Relaxed structures: Hf3Zr2N5

In Hf3Zr2N5, one N atom in 15 (next to 6 Hf) was replaced by C or O. All runs used one cell of 30 atoms, in which the atoms and the lattice relaxed.

Hf3Zr2N5 (C2/m), relaxed in PBE:
{"group": "C2/m", "cell": {"a": 5.587, "b": 3.231, "c": 13.32, "beta": 98.05}, "sites": [["Hf", "2d", 0, 0.5, 0.5], ["Hf", "4i", 0.1004, 0, 0.301], ["N", "2a", 0, 0, 0], ["N", "4i", 0.0985, 0.5, 0.7956], ["N", "4i", 0.1998, 0, 0.5993], ["Zr", "4i", 0.2001, 0.5, 0.1004]]}

C substituting for N (next to 6 Hf) in Hf3Zr2N5 (C2/m), 1 in 15, relaxed in PBE:
30
Lattice="4.8469 2.7983 -0.0031 4.8521 -2.8074 -0.0016 -1.6093 -0.9291 -13.2043" pbc="T T T"
Zr 0.006 0.004 -11.881
Zr 3.239 0 -11.883
Zr 6.473 -0.003 -11.884
N 3.243 -1.87 -10.509
N 6.473 -1.868 -10.51
N 4.851 0.931 -10.509
Hf 1.624 -0.932 -9.256
Hf 4.854 -0.936 -9.236
Hf 3.236 1.868 -9.236
N 0.007 0.002 -7.93
N 3.234 -0.003 -7.934
N 6.471 -0.001 -7.933
Hf 3.215 -1.854 -6.598
Hf 1.621 0.907 -6.598
Hf 4.873 0.944 -6.604
C 1.62 -0.934 -5.291
N 4.852 -0.936 -5.295
N 3.234 1.865 -5.295
Hf 0.025 -0.015 -3.979
Hf 3.213 -0.015 -3.975
Hf 6.466 0.023 -3.982
N 3.233 -1.871 -2.682
N 1.615 0.931 -2.682
N 4.852 0.932 -2.681
Zr 1.617 -0.936 -1.3
Zr 4.85 -0.939 -1.325
Zr 3.232 1.866 -1.325
N 4.848 -2.806 -0.001
N 3.237 -0.001 -0.002
N 6.466 -0.01 -0.002

O substituting for N (next to 6 Hf) in Hf3Zr2N5 (C2/m), 1 in 15, relaxed in PBE:
30
Lattice="4.8503 2.8003 0.0024 4.8473 -2.7951 0.0012 -1.6217 -0.9363 -13.2028" pbc="T T T"
N -1.613 -0.94 -13.199
N 1.6 -0.941 -13.199
N 4.845 -0.923 -13.197
Zr -0.004 -0.003 -11.877
Zr 3.227 -0.002 -11.876
Zr 6.461 0.002 -11.874
N 3.22 -1.863 -10.504
N 1.611 0.923 -10.504
N 4.854 0.938 -10.501
Hf 1.616 -0.931 -9.198
Hf 4.842 -0.932 -9.247
Hf 3.228 1.862 -9.247
N 0.008 -0.007 -7.905
N 3.215 -0.008 -7.909
N 6.463 0.014 -7.903
Hf 3.306 -1.903 -6.629
Hf 6.467 -1.777 -6.628
Hf 4.765 0.887 -6.631
O 1.613 -0.933 -5.296
N 4.849 -0.933 -5.284
N 8.078 -0.926 -5.283
Hf 4.769 -2.756 -3.942
Hf 6.46 -0.084 -3.941
Hf 3.312 0.048 -3.941
N 3.218 -1.857 -2.709
N 1.616 0.918 -2.709
N 4.864 0.944 -2.703
Zr 1.613 -0.933 -1.354
Zr 4.849 -0.928 -1.303
Zr 3.235 1.867 -1.303
